Relaxed structures: Li2SO4

Films of Li2SO4 were cut with (001) or (100) faces. Each has the bulk's composition, and bare surfaces. The in-plane lattice was held at the bulk's, and all atoms relaxed.

Li2SO4 (P21/c), relaxed in PBE (CP2K):
{"group": "P2_1/c", "cell": {"a": 8.69, "b": 5.034, "c": 8.453, "beta": 107.6}, "sites": [["Li", "4e", 0.1277, 0.5708, 0.4292], ["Li", "4e", 0.3792, 0.5645, 0.1894], ["O", "4e", 0.1063, 0.5045, 0.6584], ["O", "4e", 0.229, 0.5684, 0.9573], ["O", "4e", 0.2725, 0.1463, 0.8304], ["O", "4e", 0.3977, 0.5564, 0.768], ["S", "4e", 0.2513, 0.0584, 0.3043]]}

The (001) surface of Li2SO4 (P21/c), 7.9 Å film, relaxed in r2SCAN (our DFT code):
28
Lattice="8.4459 0 0 0 4.9442 0 0 0 20.2985" pbc="T T F"
O 1.875 2.808 6.564
Li 1.264 4.58 6.825
O 2.733 0.719 7.432
O 8.05 0.062 7.559
S 2.559 2.171 7.686
O 3.907 2.778 7.895
Li 5.644 2.138 8.033
O 5.774 0.269 8.306
Li 3.954 4.617 8.544
S 7.123 4.675 8.639
O 7.008 3.202 8.821
O 1.789 2.375 8.935
Li 0.019 2.095 9.62
O 7.59 0.35 9.901
O 3.357 4.594 10.398
Li 2.482 2.849 10.679
O 0.713 2.57 11.363
O 3.939 1.742 11.477
S 3.825 0.269 11.659
Li 6.993 0.327 11.755
O 5.173 4.675 11.993
Li 5.304 2.806 12.266
O 7.04 2.166 12.403
S 8.388 2.773 12.613
O 2.897 4.882 12.74
O 8.215 4.225 12.866
Li 1.238 0.364 13.473
O 0.627 2.136 13.734

The (001) surface of Li2SO4 (P21/c), 7.9 Å film, relaxed in PBEsol (our DFT code):
28
Lattice="8.4866 0 0 0 4.9593 0 0 0 20.2985" pbc="T T F"
O 1.89 2.83 6.555
Li 1.274 4.597 6.848
O 2.745 0.729 7.436
O 8.08 0.075 7.527
S 2.574 2.19 7.686
O 3.93 2.796 7.9
Li 5.666 2.151 8.027
O 5.791 0.277 8.273
Li 3.972 4.639 8.551
S 7.148 4.7 8.613
O 7.036 3.22 8.801
O 1.797 2.401 8.941
Li 0.012 2.114 9.605
O 7.614 0.367 9.881
O 3.386 4.592 10.417
Li 2.501 2.845 10.694
O 0.717 2.558 11.358
O 3.964 1.739 11.498
S 3.852 0.259 11.686
Li 7.028 0.32 11.748
O 5.209 4.682 12.025
Li 5.334 2.808 12.272
O 7.07 2.163 12.399
S 8.426 2.769 12.612
O 2.92 4.884 12.771
O 8.255 4.23 12.863
Li 1.24 0.363 13.451
O 0.623 2.13 13.743

The (001) surface of Li2SO4 (P21/c), 7.9 Å film, relaxed in PBE (CP2K):
28
Lattice="8.688 0 0 0 5.0334 0 0 0 20.2985" pbc="T T F"
O 1.977 2.875 6.499
Li 1.304 4.67 6.839
O 8.228 0.107 7.42
O 2.806 0.76 7.454
S 2.646 2.248 7.668
Li 5.806 2.192 7.905
O 4.024 2.85 7.9
O 5.923 0.281 8.214
S 7.307 4.779 8.533
Li 4.075 4.727 8.582
O 7.206 3.278 8.715
O 1.841 2.513 8.922
Li 0.008 2.159 9.556
O 7.799 0.37 9.816
O 3.462 4.663 10.482
Li 2.565 2.874 10.743
O 0.732 2.52 11.377
O 4.055 1.756 11.584
Li 7.186 0.306 11.717
S 3.954 0.254 11.766
O 5.339 4.752 12.085
O 7.237 2.184 12.399
Li 5.455 2.841 12.393
S 8.615 2.785 12.63
O 8.455 4.273 12.844
O 3.033 4.927 12.879
Li 1.269 0.363 13.46
O 0.596 2.158 13.8

The (100) surface of Li2SO4 (P21/c), 8.1 Å film, relaxed in r2SCAN (our DFT code):
28
Lattice="4.9442 0 0 0 8.2127 0 0 0 19.3856" pbc="T T F"
O 2.503 3.031 6.483
O 4.913 7.138 6.483
Li 0.342 0.737 6.894
Li 2.13 4.843 6.894
O 2.137 0.88 7.521
O 0.335 4.987 7.521
S 2.773 2.212 7.668
S 4.643 6.319 7.668
O 4.233 2.019 7.866
O 3.183 6.125 7.866
Li 0.322 3.448 8.736
Li 2.15 7.555 8.736
O 2.208 2.901 8.863
O 0.264 7.008 8.863
O 4.681 3.766 10.523
O 2.736 7.873 10.523
Li 2.794 3.219 10.65
Li 4.622 7.326 10.65
O 0.711 0.542 11.52
O 1.761 4.649 11.52
S 2.171 0.349 11.718
S 0.301 4.455 11.718
O 2.807 1.681 11.864
O 4.609 5.787 11.864
Li 4.602 1.824 12.491
Li 2.815 5.931 12.491
O 0.031 3.636 12.902
O 2.441 7.743 12.902

The (100) surface of Li2SO4 (P21/c), 8.1 Å film, relaxed in PBEsol (our DFT code):
28
Lattice="4.9593 0 0 0 8.2699 0 0 0 19.3856" pbc="T T F"
O 2.492 3.084 6.463
O 4.947 7.218 6.463
Li 0.33 0.761 6.916
Li 2.15 4.896 6.916
O 2.134 0.921 7.514
O 0.346 5.056 7.514
S 2.77 2.263 7.653
S 4.669 6.398 7.653
O 4.238 2.071 7.85
O 3.201 6.206 7.85
Li 0.311 3.504 8.725
Li 2.168 7.639 8.725
O 2.207 2.961 8.855
O 0.273 7.096 8.855
O 4.687 3.753 10.53
O 2.752 7.888 10.53
Li 2.791 3.21 10.661
Li 4.648 7.345 10.661
O 0.721 0.508 11.535
O 1.759 4.643 11.535
S 2.19 0.316 11.733
S 0.29 4.451 11.733
O 2.826 1.658 11.872
O 4.613 5.793 11.872
Li 4.629 1.818 12.47
Li 2.81 5.953 12.47
O 0.013 3.631 12.923
O 2.467 7.765 12.923

The (100) surface of Li2SO4 (P21/c), 8.1 Å film, relaxed in PBE (CP2K):
28
Lattice="5.0334 0 0 0 8.4607 0 0 0 19.3856" pbc="T T F"
O 2.511 3.169 6.388
O 0.005 7.399 6.388
Li 0.306 0.807 6.862
Li 2.211 5.038 6.862
O 2.155 0.988 7.474
O 0.361 5.218 7.474
S 2.792 2.352 7.602
S 4.758 6.583 7.602
O 4.28 2.163 7.815
O 3.271 6.393 7.815
Li 0.285 3.633 8.713
Li 2.232 7.864 8.713
O 2.22 3.077 8.812
O 0.297 7.307 8.812
O 4.737 3.792 10.574
O 2.813 8.023 10.574
Li 2.801 3.236 10.672
Li 4.749 7.466 10.672
O 0.754 0.476 11.57
O 1.763 4.706 11.57
S 2.241 0.286 11.784
S 0.276 4.517 11.784
O 2.878 1.651 11.912
O 4.672 5.881 11.912
Li 4.727 1.831 12.524
Li 2.823 6.062 12.524
O 5.028 3.7 12.997
O 2.522 7.93 12.997
